Relaxed structures from a DFT study of Ti on Hf's site in HfO2 (Pca21)

They can include metastable forms and reference structures, such as a clean host or a free molecule. Learned potentials proposed many of the starting structures, and made any amorphous part.

A periodic cell (Hf63O128Ti, charge -2, atomic moments summing to 1.7 μB), relaxed in r2SCAN:
192
Lattice="0 10.0601 10.1175 0 10.0601 -10.1175 -10.4923 10.0601 0" pbc="T T T"
O -3.841 14.914 -8.851
O -6.454 15.277 -8.858
O -1.292 10.24 -8.827
O -9.084 19.852 -8.79
O -1.929 12.935 -8.28
O -7.155 17.933 -8.29
Hf -0.179 8.923 -7.616
Hf -2.786 11.217 -7.605
Hf -5.416 13.917 -7.591
Hf -8.054 16.273 -7.578
O -1.411 10.259 -6.308
O -4.044 14.906 -6.324
O -6.665 15.275 -6.325
O -9.294 19.932 -6.296
O -0.708 7.889 -5.766
O -3.321 12.235 -5.766
O -5.944 12.915 -5.787
O -8.571 17.263 -5.766
O -3.333 17.269 -5.781
O -5.954 17.951 -5.769
O -0.697 12.934 -5.748
O -8.558 22.285 -5.731
Hf -2.44 8.887 -5.056
Hf -5.067 11.236 -5.057
Hf -2.448 13.918 -5.054
Hf -5.073 16.269 -5.054
Hf -7.706 18.955 -5.056
Hf -10.316 21.3 -5.052
Hf -7.699 13.914 -5.048
Hf -10.323 16.266 -5.044
O -1.206 5.211 -3.787
O -3.822 9.879 -3.796
O -6.442 10.234 -3.806
O -1.202 10.251 -3.786
O -9.049 14.929 -3.8
O -3.823 14.913 -3.795
O -6.441 15.284 -3.795
O -1.2 15.278 -3.787
O -9.076 19.939 -3.782
O -3.83 19.935 -3.795
O -6.455 20.315 -3.793
O -9.076 24.972 -3.785
O -7.136 12.91 -3.275
O -1.911 17.936 -3.272
O -1.919 7.892 -3.24
O -4.533 12.238 -3.249
O -1.92 12.921 -3.24
O -9.792 17.277 -3.245
O -4.544 17.272 -3.247
O -7.17 17.955 -3.245
O -9.793 22.296 -3.23
O -7.173 22.987 -3.236
Hf -0.185 3.817 -2.474
Hf -2.798 6.203 -2.524
Hf -5.422 8.894 -2.523
Hf -0.172 8.892 -2.52
Hf -8.078 11.248 -2.493
Hf -2.794 11.236 -2.527
Hf -5.421 13.917 -2.523
Hf -0.176 13.923 -2.521
Hf -8.047 16.267 -2.524
Hf -2.792 16.28 -2.521
Hf -5.426 18.951 -2.525
Hf -8.047 21.301 -2.522
O -1.427 5.271 -1.256
O -4.031 9.876 -1.268
O -6.623 10.28 -1.269
O -1.418 10.255 -1.263
O -9.297 14.941 -1.271
O -4.04 14.909 -1.265
O -6.668 15.281 -1.269
O -1.423 15.274 -1.265
O -9.294 19.944 -1.262
O -4.074 19.942 -1.267
O -6.679 20.308 -1.266
O -9.292 24.958 -1.259
O -8.547 12.301 -0.805
O -0.748 2.906 -0.743
O -3.338 7.219 -0.721
O -5.96 7.893 -0.725
O -0.706 7.906 -0.707
O -3.326 12.233 -0.72
O -5.925 12.94 -0.711
O -0.708 12.919 -0.716
O -8.586 17.281 -0.719
O -3.338 17.27 -0.722
O -5.961 17.947 -0.717
O -0.704 17.929 -0.714
O -8.578 22.296 -0.711
O -3.348 22.289 -0.718
O -5.962 22.979 -0.724
O -8.558 27.289 -0.679
Hf -2.418 3.835 0.001
Hf -5.076 6.213 0.003
Hf -7.719 8.922 -0.002
Hf -2.456 8.893 0.004
Ti -10.279 11.216 0.043
Hf -5.082 11.24 -0.002
Hf -7.714 13.908 -0.002
Hf -2.454 13.917 0.003
Hf -10.332 16.265 0.004
Hf -5.076 16.267 0.004
Hf -7.706 18.948 0.003
Hf -2.437 18.97 0.009
Hf -10.327 21.3 0.004
Hf -5.082 21.298 0.001
Hf -7.699 23.985 0.003
Hf -10.318 26.333 0.022
O -1.208 5.225 1.272
O -3.838 9.878 1.261
O -6.462 10.25 1.257
O -1.212 10.251 1.262
O -9.078 14.91 1.264
O -3.832 14.904 1.261
O -6.451 15.294 1.272
O -1.212 15.264 1.264
O -9.086 19.935 1.258
O -3.872 19.917 1.258
O -6.468 20.312 1.262
O -9.076 24.951 1.273
O -4.539 7.211 1.81
O -1.921 7.888 1.806
O -4.544 12.238 1.814
O -7.155 12.915 1.802
O -1.923 12.912 1.805
O -9.787 17.271 1.814
O -4.547 17.261 1.818
O -1.913 17.919 1.807
O -7.171 17.953 1.811
O -9.792 22.293 1.807
O -4.541 22.293 1.807
O -7.16 22.974 1.8
O -9.805 27.299 1.835
O -9.758 12.245 1.905
Hf -0.171 3.841 2.538
Hf -2.794 6.197 2.529
Hf -5.436 8.889 2.531
Hf -0.179 8.888 2.529
Hf -8.079 11.232 2.521
Hf -2.806 11.236 2.533
Hf -5.431 13.919 2.529
Hf -0.176 13.917 2.533
Hf -8.047 16.265 2.534
Hf -2.799 16.265 2.536
Hf -5.424 18.949 2.53
Hf -8.044 21.297 2.525
O -1.424 5.229 3.806
O -4.047 9.877 3.792
O -6.665 10.246 3.794
O -1.423 10.243 3.783
O -9.287 14.911 3.803
O -4.049 14.905 3.794
O -6.67 15.28 3.795
O -1.422 15.278 3.796
O -9.286 19.937 3.78
O -4.036 19.931 3.788
O -6.664 20.311 3.787
O -9.3 24.964 3.798
O -0.704 7.889 4.33
O -3.336 12.236 4.335
O -5.954 12.924 4.343
O -0.719 12.912 4.318
O -8.575 17.271 4.346
O -3.329 17.265 4.344
O -5.955 17.947 4.339
O -8.573 22.304 4.309
Hf -2.445 8.885 5.068
Hf -5.079 11.238 5.061
Hf -7.699 13.921 5.072
Hf -2.448 13.915 5.066
Hf -10.321 16.276 5.075
Hf -5.077 16.269 5.062
Hf -7.698 18.959 5.069
Hf -10.318 21.299 5.052
O -1.202 10.256 6.305
O -3.831 14.908 6.319
O -6.45 15.282 6.324
O -9.088 19.953 6.299
O -1.932 12.908 6.85
O -9.776 22.329 6.802
O -4.556 12.239 6.864
O -9.788 17.274 6.884
O -4.543 17.271 6.864
O -7.168 17.95 6.871
Hf -0.164 8.929 7.63
Hf -2.79 11.227 7.601
Hf -5.417 13.921 7.592
Hf -8.051 16.281 7.61
O -1.474 10.177 8.801
O -4.046 14.912 8.846
O -9.18 19.838 8.824
O -6.663 15.277 8.851

A periodic cell (Hf63O128Ti, charge -1, atomic moments summing to 0.9 μB), relaxed in r2SCAN:
192
Lattice="0 10.0601 10.1175 0 10.0601 -10.1175 -10.4923 10.0601 0" pbc="T T T"
O -1.232 10.269 -8.869
O -3.833 14.905 -8.851
O -6.454 15.277 -8.852
O -9.082 19.938 -8.848
O -1.93 12.934 -8.278
O -7.169 17.948 -8.298
Hf -0.177 8.92 -7.616
Hf -2.787 11.227 -7.599
Hf -5.419 13.915 -7.583
Hf -8.047 16.27 -7.577
O -1.413 10.252 -6.325
O -4.044 14.903 -6.322
O -6.666 15.275 -6.32
O -9.29 19.933 -6.32
O -0.706 7.889 -5.78
O -3.326 12.233 -5.771
O -5.95 12.914 -5.774
O -0.703 12.922 -5.759
O -8.575 17.261 -5.767
O -3.333 17.263 -5.776
O -5.956 17.946 -5.775
O -8.572 22.292 -5.759
Hf -2.443 8.885 -5.057
Hf -5.07 11.232 -5.054
Hf -2.452 13.916 -5.05
Hf -5.075 16.264 -5.052
Hf -7.7 18.948 -5.055
Hf -10.319 21.295 -5.053
Hf -7.699 13.914 -5.045
Hf -10.326 16.267 -5.046
O -1.206 5.206 -3.785
O -3.825 9.873 -3.795
O -6.449 10.242 -3.796
O -1.206 10.245 -3.795
O -9.071 14.907 -3.789
O -3.83 14.906 -3.793
O -6.451 15.277 -3.791
O -1.204 15.276 -3.787
O -9.078 19.933 -3.792
O -3.833 19.932 -3.795
O -6.457 20.308 -3.793
O -9.078 24.965 -3.788
O -1.918 17.941 -3.257
O -1.916 7.882 -3.248
O -4.539 12.233 -3.246
O -7.162 12.915 -3.243
O -1.92 12.915 -3.242
O -9.79 17.266 -3.243
O -4.545 17.265 -3.246
O -7.17 17.944 -3.247
O -9.792 22.292 -3.24
O -7.171 22.977 -3.242
Hf -0.182 3.824 -2.492
Hf -2.795 6.198 -2.52
Hf -5.419 8.885 -2.523
Hf -0.175 8.885 -2.523
Hf -8.068 11.232 -2.496
Hf -2.797 11.233 -2.525
Hf -5.423 13.914 -2.521
Hf -0.176 13.916 -2.521
Hf -8.045 16.261 -2.521
Hf -2.796 16.271 -2.52
Hf -5.426 18.945 -2.525
Hf -8.047 21.295 -2.523
O -1.421 5.215 -1.256
O -4.037 9.872 -1.266
O -1.419 10.246 -1.266
O -6.646 10.251 -1.266
O -9.293 14.903 -1.258
O -4.044 14.903 -1.261
O -6.67 15.272 -1.263
O -1.421 15.273 -1.262
O -9.293 19.934 -1.264
O -4.067 19.936 -1.265
O -6.675 20.305 -1.264
O -9.291 24.959 -1.26
O -0.728 2.827 -0.709
O -3.33 7.205 -0.718
O -5.955 7.886 -0.719
O -0.71 7.885 -0.717
O -8.566 12.23 -0.717
O -3.328 12.233 -0.718
O -5.945 12.919 -0.713
O -0.709 12.915 -0.715
O -8.581 17.265 -0.718
O -3.335 17.267 -0.718
O -5.96 17.944 -0.717
O -0.709 17.933 -0.714
O -8.579 22.294 -0.715
O -3.347 22.287 -0.714
O -5.962 22.977 -0.718
O -8.569 27.31 -0.707
Hf -2.431 3.831 0.012
Hf -5.076 6.205 0.005
Hf -7.717 8.904 -0.002
Hf -2.453 8.885 0.005
Hf -5.075 11.233 0.004
Ti -10.278 11.258 0.043
Hf -7.708 13.902 0.011
Hf -2.453 13.916 0.007
Hf -10.324 16.261 0.009
Hf -5.074 16.265 0.006
Hf -7.703 18.944 0.006
Hf -2.441 18.969 0
Hf -10.323 21.295 0.005
Hf -5.084 21.295 0.005
Hf -7.7 23.979 0.008
Hf -10.319 26.327 0.013
O -1.202 5.22 1.271
O -3.833 9.872 1.264
O -6.456 10.25 1.262
O -1.21 10.246 1.261
O -9.071 14.914 1.267
O -3.827 14.906 1.266
O -6.448 15.281 1.271
O -1.208 15.276 1.269
O -9.081 19.935 1.262
O -3.847 19.93 1.261
O -6.461 20.306 1.265
O -9.076 24.963 1.273
O -4.543 7.205 1.813
O -1.921 7.885 1.809
O -4.54 12.236 1.812
O -9.767 12.253 1.844
O -7.153 12.92 1.816
O -1.92 12.915 1.811
O -9.787 17.268 1.813
O -4.544 17.262 1.817
O -7.167 17.947 1.811
O -1.917 17.95 1.814
O -9.79 22.294 1.811
O -4.545 22.292 1.812
O -7.165 22.975 1.81
O -9.79 27.33 1.815
Hf -0.17 3.846 2.539
Hf -2.797 6.199 2.534
Hf -5.428 8.887 2.533
Hf -0.176 8.886 2.533
Hf -8.061 11.24 2.527
Hf -2.801 11.233 2.534
Hf -5.418 13.919 2.536
Hf -0.174 13.917 2.536
Hf -8.043 16.265 2.538
Hf -2.794 16.271 2.537
Hf -5.42 18.947 2.535
Hf -8.044 21.294 2.532
O -1.423 5.223 3.804
O -4.045 9.875 3.793
O -6.666 10.246 3.794
O -1.421 10.244 3.786
O -9.286 14.907 3.801
O -4.042 14.906 3.797
O -6.665 15.279 3.797
O -1.418 15.278 3.798
O -9.286 19.933 3.789
O -4.036 19.929 3.791
O -6.662 20.309 3.792
O -9.295 24.965 3.801
O -0.706 7.886 4.335
O -3.333 12.234 4.339
O -5.953 12.921 4.346
O -0.712 12.915 4.334
O -8.576 17.268 4.346
O -3.329 17.265 4.344
O -5.951 17.947 4.342
O -8.574 22.298 4.33
Hf -2.449 8.884 5.066
Hf -5.078 11.235 5.064
Hf -7.698 13.918 5.069
Hf -2.451 13.916 5.066
Hf -10.322 16.27 5.074
Hf -5.074 16.266 5.067
Hf -7.696 18.952 5.068
Hf -10.32 21.294 5.057
O -1.205 10.249 6.307
O -3.83 14.903 6.324
O -6.452 15.278 6.325
O -9.08 19.94 6.316
O -9.785 22.303 6.843
O -4.554 12.235 6.868
O -1.927 12.911 6.864
O -9.789 17.269 6.879
O -4.54 17.261 6.873
O -7.164 17.946 6.87
Hf -0.17 8.914 7.622
Hf -2.793 11.226 7.6
Hf -5.421 13.916 7.595
Hf -8.048 16.269 7.6
O -1.46 10.201 8.809
O -4.044 14.903 8.85
O -6.666 15.276 8.855
O -9.25 19.904 8.853

A periodic cell (Hf31O64Ti, charge +2), relaxed in r2SCAN:
96
Lattice="10.4923 0 0 5.2462 -10.0601 0 5.2462 0 -10.1175" pbc="T T T"
Hf 15.958 -9.015 -10.063
Hf 18.513 -6.213 -10.069
Hf 10.623 -3.831 -10.072
Hf 15.935 -3.827 -10.1
Hf 13.275 -1.206 -10.095
Hf 8.019 -1.145 -10.073
Ti 10.498 -8.944 -10.008
Hf 13.249 -5.94 -9.933
O 19.778 -9.839 -8.857
O 14.502 -9.851 -8.838
O 17.167 -5.203 -8.841
O 9.283 -4.853 -8.83
O 14.544 -4.78 -8.816
O 6.616 -0.18 -8.835
O 11.903 -0.172 -8.826
O 11.88 -5.112 -8.749
O 11.241 -7.825 -8.532
O 16.426 -7.863 -8.328
O 8.582 -7.21 -8.302
O 13.81 -7.133 -8.266
O 5.958 -2.846 -8.297
O 11.183 -2.8 -8.281
O 8.566 -2.159 -8.31
O 13.815 -2.122 -8.262
Hf 12.923 -8.861 -7.597
Hf 10.323 -6.191 -7.563
Hf 7.692 -3.836 -7.551
Hf 5.093 -1.166 -7.561
Hf 18.166 -8.855 -7.537
Hf 15.565 -6.198 -7.534
Hf 12.927 -3.766 -7.483
Hf 10.289 -1.155 -7.53
O 9.066 -9.86 -6.33
O 14.292 -9.841 -6.302
O 6.44 -5.191 -6.299
O 11.675 -5.178 -6.276
O 9.069 -4.831 -6.311
O 14.306 -4.827 -6.289
O 11.678 -0.159 -6.29
O 6.44 -0.145 -6.311
O 7.137 -7.863 -5.778
O 12.363 -7.829 -5.844
O 9.767 -7.206 -5.829
O 15.023 -7.191 -5.751
O 7.15 -2.829 -5.755
O 4.533 -2.168 -5.765
O 9.761 -2.151 -5.762
O 12.381 -2.82 -5.734
Hf 8.028 -6.184 -5.055
Hf 13.291 -1.157 -5.05
Hf 10.662 -8.853 -5.05
Hf 15.891 -8.869 -5.015
Hf 13.276 -6.19 -5.04
Hf 5.409 -3.847 -5.022
Hf 10.642 -3.815 -5.025
Hf 8.03 -1.151 -5.024
O 9.281 -9.873 -3.806
O 14.537 -9.859 -3.754
O 6.665 -5.217 -3.754
O 11.897 -5.2 -3.768
O 9.272 -4.816 -3.787
O 14.529 -4.843 -3.764
O 6.653 -0.164 -3.774
O 11.907 -0.217 -3.753
O 11.217 -7.849 -3.264
O 8.654 -7.22 -3.346
O 3.342 -2.187 -3.26
O 6.034 -7.857 -3.23
O 13.845 -7.219 -3.238
O 5.968 -2.865 -3.212
O 11.185 -2.844 -3.202
O 8.587 -2.152 -3.204
Hf 7.781 -8.91 -2.629
Hf 10.336 -6.14 -2.601
Hf 12.937 -8.881 -2.508
Hf 5.085 -6.213 -2.515
Hf 7.698 -3.843 -2.506
Hf 12.944 -3.843 -2.508
Hf 5.065 -1.193 -2.519
Hf 10.322 -1.127 -2.468
O 9.076 -9.947 -1.288
O 6.403 -9.901 -1.192
O 14.262 -9.889 -1.224
O 6.439 -5.266 -1.181
O 11.662 -5.232 -1.235
O 3.807 -4.914 -1.231
O 9.097 -4.851 -1.242
O 6.454 -0.239 -1.239
O 8.078 -7.709 -0.836
O 9.546 -7.37 -0.775
O 12.29 -7.849 -0.724
O 4.626 -7.364 -0.699
O 7.18 -2.911 -0.667
O 1.893 -2.788 -0.747
O 4.521 -2.194 -0.712
O 9.803 -2.134 -0.675

A periodic cell (Hf31O64Ti, charge +2), relaxed in HSE06:
96
Lattice="10.4923 0 0 5.2462 -10.0601 0 5.2462 0 -10.1175" pbc="T T T"
Hf 15.908 -8.877 -10.109
Hf 13.319 -6.077 -10.076
Hf 10.651 -3.87 -10.099
Hf 15.885 -3.805 -10.1
Hf 13.263 -1.174 -10.107
Hf 18.368 -6.13 -10.018
Ti 10.677 -9.191 -9.916
O 14.533 -9.866 -8.859
O 19.83 -9.912 -8.854
O 6.647 -0.214 -8.863
O 11.865 -5.229 -8.836
O 17.097 -5.175 -8.808
O 9.243 -4.841 -8.84
O 14.493 -4.818 -8.838
O 11.92 -0.149 -8.841
O 11.172 -7.984 -8.363
O 16.458 -7.829 -8.356
O 8.622 -7.244 -8.42
O 13.8 -7.191 -8.328
O 5.942 -2.859 -8.28
O 11.182 -2.854 -8.32
O 13.798 -2.157 -8.282
O 8.567 -2.149 -8.303
Hf 12.94 -8.872 -7.578
Hf 18.187 -8.866 -7.571
Hf 10.32 -6.239 -7.595
Hf 12.908 -3.838 -7.551
Hf 10.318 -1.171 -7.569
Hf 15.536 -6.195 -7.545
Hf 7.707 -3.823 -7.541
Hf 5.066 -1.216 -7.52
O 9.064 -9.88 -6.328
O 14.322 -9.868 -6.32
O 6.445 -5.208 -6.31
O 11.683 -5.223 -6.305
O 9.074 -4.866 -6.321
O 14.303 -4.84 -6.304
O 6.46 -0.182 -6.322
O 11.696 -0.184 -6.312
O 7.135 -7.865 -5.846
O 12.388 -7.87 -5.802
O 9.755 -7.232 -5.823
O 15.003 -7.2 -5.78
O 12.383 -2.86 -5.769
O 7.153 -2.844 -5.76
O 9.77 -2.179 -5.778
O 4.518 -2.168 -5.748
Hf 10.66 -8.887 -5.055
Hf 15.894 -8.884 -5.068
Hf 8.033 -6.213 -5.063
Hf 5.409 -3.846 -5.053
Hf 13.263 -1.183 -5.053
Hf 13.265 -6.2 -5.031
Hf 10.646 -3.856 -5.033
Hf 8.04 -1.159 -5.04
O 9.256 -9.868 -3.799
O 14.523 -9.858 -3.778
O 6.653 -5.201 -3.801
O 11.902 -5.217 -3.762
O 9.265 -4.849 -3.784
O 14.524 -4.819 -3.781
O 6.641 -0.184 -3.791
O 11.889 -0.202 -3.774
O 6.033 -7.854 -3.362
O 11.221 -7.867 -3.262
O 8.584 -7.221 -3.268
O 13.894 -7.213 -3.21
O 5.955 -2.852 -3.246
O 11.205 -2.864 -3.21
O 3.317 -2.173 -3.236
O 8.585 -2.142 -3.222
Hf 7.702 -8.924 -2.593
Hf 5.163 -6.172 -2.632
Hf 12.957 -8.885 -2.519
Hf 10.303 -6.206 -2.527
Hf 12.945 -3.868 -2.501
Hf 7.701 -3.822 -2.524
Hf 5.072 -1.175 -2.535
Hf 10.319 -1.15 -2.502
O 9.051 -9.861 -1.263
O 6.478 -5.189 -1.274
O 6.448 -0.174 -1.255
O 14.348 -9.822 -1.204
O 11.652 -5.209 -1.228
O 3.851 -5.1 -1.233
O 9.093 -4.795 -1.25
O 1.206 -0.143 -1.201
O 6.898 -7.746 -0.754
O 5.478 -7.542 -0.828
O 4.516 -2.22 -0.757
O 12.454 -7.844 -0.733
O 9.66 -7.24 -0.743
O 1.934 -2.893 -0.689
O 7.16 -2.856 -0.704
O 9.79 -2.125 -0.694
Hf 2.82 -1.193 -0.003

A periodic cell (Hf31O64Ti), relaxed in HSE06:
96
Lattice="10.4923 0 0 5.2462 -10.0601 0 5.2462 0 -10.1175" pbc="T T T"
Hf 15.905 -8.89 -10.108
Ti 10.705 -8.826 -10.084
Hf 13.274 -6.213 -10.097
Hf 18.531 -6.231 -10.083
Hf 10.666 -3.853 -10.105
Hf 15.906 -3.859 -10.108
Hf 8.017 -1.168 -10.1
O 14.533 -9.878 -8.852
O 19.838 -9.818 -8.918
O 11.914 -5.21 -8.836
O 17.162 -5.221 -8.849
O 9.295 -4.849 -8.843
O 14.53 -4.845 -8.843
O 6.661 -0.178 -8.848
O 11.923 -0.178 -8.848
O 11.18 -7.903 -8.384
O 16.448 -7.884 -8.312
O 8.567 -7.181 -8.275
O 13.821 -7.202 -8.301
O 5.96 -2.855 -8.312
O 11.209 -2.851 -8.311
O 8.581 -2.172 -8.308
O 13.833 -2.145 -8.309
Hf 12.938 -8.891 -7.595
Hf 18.206 -8.881 -7.588
Hf 10.332 -6.21 -7.578
Hf 15.569 -6.206 -7.572
Hf 7.704 -3.854 -7.574
Hf 12.954 -3.837 -7.574
Hf 10.329 -1.173 -7.578
Hf 5.091 -1.144 -7.617
O 9.088 -9.871 -6.343
O 14.326 -9.87 -6.33
O 6.455 -5.215 -6.314
O 11.704 -5.21 -6.314
O 9.083 -4.847 -6.315
O 14.323 -4.844 -6.312
O 6.461 -0.183 -6.322
O 11.712 -0.188 -6.314
O 7.164 -7.89 -5.783
O 12.394 -7.874 -5.806
O 9.786 -7.206 -5.778
O 15.031 -7.205 -5.772
O 7.166 -2.863 -5.773
O 12.409 -2.854 -5.776
O 4.544 -2.165 -5.788
O 9.788 -2.171 -5.783
Hf 15.913 -8.89 -5.053
Hf 8.043 -1.175 -5.053
Hf 13.296 -1.173 -5.053
Hf 10.663 -8.891 -5.048
Hf 8.039 -6.208 -5.046
Hf 13.284 -6.207 -5.046
Hf 5.411 -3.844 -5.048
Hf 10.663 -3.85 -5.039
O 9.276 -9.873 -3.792
O 14.529 -9.874 -3.802
O 6.654 -5.224 -3.778
O 11.91 -5.218 -3.783
O 9.282 -4.852 -3.785
O 14.537 -4.854 -3.779
O 6.66 -0.19 -3.791
O 11.907 -0.196 -3.765
O 5.955 -7.886 -3.261
O 11.199 -7.886 -3.255
O 3.332 -2.187 -3.259
O 8.581 -2.179 -3.254
O 8.564 -7.209 -3.235
O 13.828 -7.21 -3.235
O 5.953 -2.862 -3.243
O 11.2 -2.861 -3.235
Hf 7.673 -8.884 -2.494
Hf 12.95 -8.898 -2.517
Hf 5.086 -6.217 -2.52
Hf 10.318 -6.211 -2.517
Hf 7.701 -3.851 -2.516
Hf 12.944 -3.862 -2.513
Hf 5.065 -1.18 -2.521
Hf 10.317 -1.156 -2.499
O 9.052 -9.892 -1.26
O 14.299 -9.899 -1.285
O 11.697 -5.223 -1.251
O 9.069 -4.855 -1.252
O 6.433 -0.185 -1.258
O 6.448 -5.235 -1.245
O 3.831 -4.915 -1.247
O 1.135 -0.113 -1.201
O 7.126 -7.913 -0.67
O 12.407 -7.889 -0.717
O 4.588 -7.343 -0.663
O 9.766 -7.218 -0.722
O 1.911 -2.85 -0.728
O 7.162 -2.856 -0.718
O 4.522 -2.193 -0.729
O 9.781 -2.189 -0.721
Hf 8.057 -1.155 -0.004

A periodic cell (Hf31O64Ti, charge -1, net moment 1 μB), relaxed in HSE06:
96
Lattice="10.4923 0 0 5.2462 -10.0601 0 5.2462 0 -10.1175" pbc="T T T"
Ti 10.709 -8.862 -10.065
Hf 15.9 -8.892 -10.116
Hf 13.268 -6.221 -10.105
Hf 18.559 -6.234 -10.102
Hf 15.912 -3.867 -10.106
Hf 10.662 -3.849 -10.106
O 14.51 -9.87 -8.858
O 19.757 -9.847 -8.876
O 6.642 -0.178 -8.853
O 11.888 -0.196 -8.859
O 11.91 -5.207 -8.844
O 17.153 -5.223 -8.844
O 9.287 -4.839 -8.842
O 14.529 -4.841 -8.841
O 11.213 -7.872 -8.282
O 16.444 -7.896 -8.306
O 8.566 -7.184 -8.276
O 13.829 -7.2 -8.301
O 5.951 -2.854 -8.305
O 11.198 -2.857 -8.299
O 8.569 -2.17 -8.302
O 13.824 -2.163 -8.304
Hf 12.922 -8.882 -7.592
Hf 18.204 -8.897 -7.605
Hf 10.328 -6.211 -7.577
Hf 15.574 -6.205 -7.583
Hf 7.697 -3.857 -7.579
Hf 12.95 -3.85 -7.579
Hf 10.312 -1.169 -7.593
Hf 5.075 -1.139 -7.618
O 9.089 -9.867 -6.328
O 14.332 -9.872 -6.331
O 6.453 -5.218 -6.313
O 11.706 -5.215 -6.313
O 9.077 -4.838 -6.307
O 14.328 -4.84 -6.313
O 6.46 -0.19 -6.32
O 11.716 -0.196 -6.333
O 7.172 -7.893 -5.785
O 12.418 -7.894 -5.761
O 9.796 -7.195 -5.757
O 15.036 -7.201 -5.779
O 7.166 -2.862 -5.77
O 12.414 -2.862 -5.767
O 4.545 -2.168 -5.783
O 9.793 -2.17 -5.783
Hf 15.918 -8.892 -5.068
Hf 8.048 -1.174 -5.054
Hf 13.297 -1.172 -5.055
Hf 10.666 -8.889 -5.047
Hf 8.037 -6.209 -5.043
Hf 13.293 -6.205 -5.045
Hf 5.417 -3.854 -5.043
Hf 10.661 -3.853 -5.041
O 9.281 -9.881 -3.794
O 14.533 -9.871 -3.808
O 6.668 -5.213 -3.781
O 11.908 -5.22 -3.787
O 14.536 -4.855 -3.777
O 9.289 -4.849 -3.781
O 6.664 -0.191 -3.79
O 11.901 -0.188 -3.799
O 5.952 -7.884 -3.273
O 8.581 -2.181 -3.261
O 11.191 -7.896 -3.24
O 8.569 -7.208 -3.237
O 13.814 -7.206 -3.244
O 5.949 -2.857 -3.242
O 11.198 -2.86 -3.234
O 3.328 -2.179 -3.25
Hf 7.664 -8.89 -2.495
Hf 12.956 -8.899 -2.515
Hf 5.07 -6.238 -2.484
Hf 10.318 -6.212 -2.515
Hf 7.702 -3.852 -2.516
Hf 12.942 -3.862 -2.513
Hf 5.072 -1.172 -2.521
Hf 10.326 -1.148 -2.496
O 9.084 -9.869 -1.265
O 14.295 -9.917 -1.302
O 6.451 -5.219 -1.25
O 11.703 -5.229 -1.259
O 3.834 -4.852 -1.25
O 9.07 -4.854 -1.254
O 1.234 -0.208 -1.258
O 6.442 -0.188 -1.263
O 7.157 -7.899 -0.711
O 12.399 -7.9 -0.711
O 4.523 -7.245 -0.706
O 9.783 -7.201 -0.71
O 1.923 -2.875 -0.707
O 7.158 -2.853 -0.719
O 4.529 -2.171 -0.719
O 9.786 -2.192 -0.716
Hf 2.764 -1.156 -0.002
Hf 8.058 -1.152 -0.004

A periodic cell (Hf31O64Ti, charge -2, net moment 2 μB), relaxed in HSE06:
96
Lattice="10.4923 0 0 5.2462 -10.0601 0 5.2462 0 -10.1175" pbc="T T T"
Ti 10.7 -8.897 -10.065
Hf 15.916 -3.867 -10.1
Hf 10.653 -3.839 -10.11
Hf 13.305 -1.151 -10.11
O 14.495 -9.868 -8.863
O 11.902 -5.215 -8.851
O 11.857 -0.211 -8.865
O 19.691 -9.886 -8.827
O 17.144 -5.232 -8.843
O 9.28 -4.839 -8.846
O 14.524 -4.844 -8.844
O 6.647 -0.266 -8.789
O 16.441 -7.905 -8.303
O 8.567 -7.187 -8.283
O 13.831 -7.21 -8.32
O 5.935 -2.882 -8.285
O 11.196 -2.866 -8.29
O 8.58 -2.188 -8.298
O 13.824 -2.194 -8.304
O 11.231 -7.872 -8.216
Hf 12.904 -8.889 -7.596
Hf 18.202 -8.91 -7.617
Hf 10.325 -6.218 -7.582
Hf 15.569 -6.209 -7.595
Hf 7.691 -3.862 -7.584
Hf 12.947 -3.862 -7.581
Hf 10.303 -1.172 -7.6
Hf 5.069 -1.141 -7.612
O 9.088 -9.863 -6.31
O 14.332 -9.878 -6.336
O 6.452 -5.224 -6.314
O 11.706 -5.22 -6.313
O 9.075 -4.836 -6.308
O 14.331 -4.842 -6.317
O 6.452 -0.19 -6.292
O 11.719 -0.202 -6.343
O 7.178 -7.892 -5.795
O 9.803 -7.189 -5.757
O 15.036 -7.202 -5.794
O 7.171 -2.86 -5.77
O 12.42 -2.866 -5.762
O 4.544 -2.171 -5.768
O 9.798 -2.168 -5.778
O 12.433 -7.903 -5.737
Hf 15.923 -8.891 -5.083
Hf 8.049 -1.17 -5.053
Hf 13.298 -1.171 -5.05
Hf 10.668 -8.881 -5.04
Hf 8.04 -6.212 -5.045
Hf 13.299 -6.207 -5.045
Hf 5.422 -3.855 -5.043
Hf 10.665 -3.851 -5.043
O 9.288 -9.884 -3.792
O 14.538 -9.86 -3.813
O 6.689 -5.191 -3.791
O 11.911 -5.216 -3.79
O 9.297 -4.843 -3.784
O 14.538 -4.85 -3.781
O 6.672 -0.187 -3.778
O 11.892 -0.177 -3.818
O 5.96 -7.859 -3.318
O 8.593 -7.212 -3.264
O 13.814 -7.202 -3.254
O 8.584 -2.177 -3.266
O 11.195 -7.894 -3.231
O 11.195 -2.855 -3.234
O 5.949 -2.845 -3.244
O 3.325 -2.169 -3.239
Hf 7.654 -8.876 -2.495
Hf 12.965 -8.894 -2.509
Hf 5.071 -6.24 -2.47
Hf 10.321 -6.208 -2.519
Hf 12.94 -3.851 -2.512
Hf 7.702 -3.841 -2.517
Hf 5.074 -1.16 -2.514
Hf 10.332 -1.138 -2.493
O 14.279 -9.949 -1.317
O 9.103 -9.838 -1.265
O 6.448 -5.179 -1.262
O 11.71 -5.227 -1.266
O 3.836 -4.793 -1.257
O 9.073 -4.847 -1.262
O 1.305 -0.276 -1.294
O 6.444 -0.182 -1.261
O 7.183 -7.82 -0.81
O 12.406 -7.905 -0.704
O 4.499 -7.155 -0.748
O 9.808 -7.179 -0.707
O 1.928 -2.888 -0.683
O 7.155 -2.843 -0.716
O 9.791 -2.196 -0.713
O 4.534 -2.147 -0.709
Hf 10.651 -8.886 -0.003
Hf 8.019 -6.217 -0.003
Hf 13.327 -6.227 -0.002
Hf 2.76 -1.14 -0.004
